Relaxed structures: In2AsSb

The As and Sb atoms of In2AsSb were arranged in different patterns on the sites that they share. All patterns used one cell of 16 atoms with 8 of these sites, and the atoms and the lattice relaxed.

In2AsSb (Pmc21), relaxed in r2SCAN (VASP):
{"group": "Pmc2_1", "cell": {"a": 4.465, "b": 7.743, "c": 7.354}, "sites": [["As", "2b", 0.5, 0.1627, 0.1249], ["In", "2a", 0, 0.3202, 0.0112], ["In", "2b", 0.5, 0.1537, 0.4871], ["Sb", "2a", 0, 0.3305, 0.6258]]}

In2AsSb (Pmc21), relaxed in PBEsol (GPAW):
{"group": "Pmc2_1", "cell": {"a": 4.431, "b": 7.683, "c": 7.294}, "sites": [["As", "2b", 0.5, 0.1629, 0.1247], ["In", "2a", 0, 0.3206, 0.0111], ["In", "2b", 0.5, 0.1541, 0.4874], ["Sb", "2a", 0, 0.3307, 0.6258]]}

In2AsSb (P1), relaxed in r2SCAN (VASP):
16
Lattice="-4.462 -0.0033 -7.3504 4.4778 -0.0057 -7.36 4.4719 -7.7415 -0.0096" pbc="T T T"
As 4.496 -5.198 -12.005
Sb 2.226 -1.307 -11.903
In 2.335 -6.529 -11.145
In -0.085 -2.553 -10.913
Sb 2.256 -6.486 -8.335
Sb 4.49 -2.616 -8.335
As 6.711 -6.478 -8.23
As 0.005 -2.606 -8.221
In 4.547 -5.229 -7.359
In -0.043 -5.158 -7.34
In -2.159 -1.357 -7.349
In 2.191 -1.288 -7.34
Sb 4.454 -5.173 -4.553
As 2.252 -1.323 -4.645
In 0.091 -2.654 -3.785
In 2.143 -6.419 -3.562

In2AsSb (P1), relaxed in PBEsol (GPAW):
16
Lattice="-4.4266 -0.0037 -7.2894 4.4444 -0.0064 -7.3002 4.4378 -7.6821 -0.0108" pbc="T T T"
As 4.464 -5.159 -11.909
Sb 2.209 -1.297 -11.803
In 2.317 -6.479 -11.057
In -0.082 -2.534 -10.822
Sb 2.24 -6.437 -8.269
Sb 4.457 -2.598 -8.269
As 6.662 -6.43 -8.162
As 0.007 -2.588 -8.152
In 4.51 -5.188 -7.296
In -0.038 -5.121 -7.284
In -2.144 -1.346 -7.285
In 2.179 -1.282 -7.284
As 2.236 -1.313 -4.609
Sb 4.419 -5.133 -4.514
In 0.089 -2.633 -3.757
In 2.128 -6.37 -3.532

In2AsSb (Pmn21), relaxed in r2SCAN (VASP):
{"group": "Pmn2_1", "cell": {"a": 4.465, "b": 7.75, "c": 7.343}, "sites": [["As", "2a", 0, 0.0745, 0.6202], ["In", "2a", 0, 0.0718, 0.9857], ["In", "2a", 0, 0.4002, 0.5123], ["Sb", "2a", 0, 0.4114, 0.1287]]}

In2AsSb (Pmn21), relaxed in PBEsol (GPAW):
{"group": "Pmn2_1", "cell": {"a": 4.431, "b": 7.689, "c": 7.282}, "sites": [["As", "2a", 0, 0.0742, 0.62], ["In", "2a", 0, 0.0719, 0.9857], ["In", "2a", 0, 0.4005, 0.5124], ["Sb", "2a", 0, 0.4112, 0.1286]]}

In2AsSb (Cm), relaxed in r2SCAN (VASP):
{"group": "Cm", "cell": {"a": 7.741, "b": 4.469, "c": 7.365, "beta": 90.0}, "sites": [["As", "2a", 0.1636, 0.5, 0.1235], ["In", "2a", 0.1638, 0.5, 0.484], ["In", "2a", 0.3303, 0, 0.0128], ["Sb", "2a", 0.3305, 0, 0.6266]]}
